Relaxed structures: MgCdZn2O4

In MgCdZn2O4, every Zn atom was replaced by Ca, Co or Cu. Each began in the structure of MgCdZn2O4, and the atoms and the lattice relaxed within its symmetry.

MgCdCa2O4 (R3m), relaxed in PBEsol:
{"group": "R3m", "cell": {"a": 3.532, "c": 34.829}, "sites": [["Ca", "3a", 0, 0, 0.2532], ["Ca", "3a", 0, 0, 0.4983], ["Cd", "3a", 0, 0, 0.7474], ["Mg", "3a", 0, 0, 0.002], ["O", "3a", 0, 0, 0.0581], ["O", "3a", 0, 0, 0.3182], ["O", "3a", 0, 0, 0.5629], ["O", "3a", 0, 0, 0.8098]]}

MgCdCo2O4 (R3m), spin-polarized, not the ground state, relaxed in r2SCAN:
{"group": "R3m", "cell": {"a": 3.286, "c": 32.812}, "sites": [["Cd", "3a", 0, 0, 0.2477], ["Co", "3a", 0, 0, 0.4953], ["Co", "3a", 0, 0, 0.75], ["Mg", "3a", 0, 0, 0.0047], ["O", "3a", 0, 0, 0.1808], ["O", "3a", 0, 0, 0.4358], ["O", "3a", 0, 0, 0.6903], ["O", "3a", 0, 0, 0.9455]]}

MgCdCo2O4 (R3m), spin-polarized, not the ground state, relaxed in PBEsol:
{"group": "R3m", "cell": {"a": 3.252, "c": 32.248}, "sites": [["Cd", "3a", 0, 0, 0.7535], ["Co", "3a", 0, 0, 0.2474], ["Co", "3a", 0, 0, 0.5051], ["Mg", "3a", 0, 0, 0.9941], ["O", "3a", 0, 0, 0.0545], ["O", "3a", 0, 0, 0.3077], ["O", "3a", 0, 0, 0.5651], ["O", "3a", 0, 0, 0.8226]]}

MgCdCu2O4 (R3m), spin-polarized, relaxed in r2SCAN:
{"group": "R3m", "cell": {"a": 3.291, "c": 32.061}, "sites": [["Cd", "3a", 0, 0, 0.2475], ["Cu", "3a", 0, 0, 0.4946], ["Cu", "3a", 0, 0, 0.7517], ["Mg", "3a", 0, 0, 0.0064], ["O", "3a", 0, 0, 0.179], ["O", "3a", 0, 0, 0.4338], ["O", "3a", 0, 0, 0.6912], ["O", "3a", 0, 0, 0.9457]]}

MgCdCu2O4 (R3m), spin-polarized, relaxed in PBEsol (doubtful):
{"group": "R3m", "cell": {"a": 3.278, "c": 31.961}, "sites": [["Cd", "3a", 0, 0, 0.2469], ["Cu", "3a", 0, 0, 0.4955], ["Cu", "3a", 0, 0, 0.7521], ["Mg", "3a", 0, 0, 0.0065], ["O", "3a", 0, 0, 0.1781], ["O", "3a", 0, 0, 0.4347], ["O", "3a", 0, 0, 0.6911], ["O", "3a", 0, 0, 0.9451]]}
